Computed properties of BaSrCaMgGe2O8 (P3m1)

BaSrCaMgGe2O8 was built from BaSrCaMgSi2O8 (P3m1) by replacing Si by Ge.

Method
The geometry is from PBE (VASP, 520 eV cutoff) under symmetry constraints. Single-point runs followed with the hybrid HSE06@PBE (GPAW). Values from the machine-learned potential MACE-MPA-0 follow a separate relaxation.

Computing times, on virtual CPUs of a shared server
Method | k-points | One run
PBE (VASP) | 6×6×4 | not given
HSE06@PBE (GPAW) | 3×3×2 | 2.4 min on 4 CPUs
MACE-MPA-0 | n/a | under 1 s on 1 CPU
One run is the wall time to compute the 14-atom cell from scratch, at fixed geometry with those k-points, plus any analysis of its bands, orbitals and charges, which differs between methods.

A machine-learned potential finds that this structure, once disturbed, distorts and gains at least 20 meV per atom.

Properties
Method | Band gap (eV) | Formation energy (eV/atom) | Volume per atom (Å³) | Harmonic-mean electron mass (m_e)
PBE | 3.62 | −2.451 | 14.05 | 0.388
HSE06@PBE | 5.35 | n/a | n/a | n/a
MACE-MPA-0 | n/a | −2.598 | 14.05 | n/a

In PBE the gap is direct; the valence edge is mainly O p; the conduction edge is mainly O s, O p and Ge s.

Stability
At 0 K, MACE-MPA-0 finds it unstable, with imaginary vibration at the zone centre (down to 167i cm⁻¹).

Structure
The crystal is trigonal, P3m1 (No. 156), with a = 5.658 Å, c = 7.095 Å. Its sites are O 1c (2/3, 1/3, 0.527), 1a (0, 0, 0.468), 3d (0.5023, 0.0047, 0.176), 3d (0.1634, 0.3268, 0.824); Mg 1b (1/3, 2/3, 0.000); Ge 1c (2/3, 1/3, 0.283), 1a (0, 0, 0.715); Ca 1a (0, 0, 0.151); Sr 1c (2/3, 1/3, 0.856); Ba 1b (1/3, 2/3, 0.499). Ba has 6 O at 2.83 to 2.85 Å; Mg has 6 O at 2.07 to 2.08 Å; Ge has 4 O at 1.73 to 1.78 Å.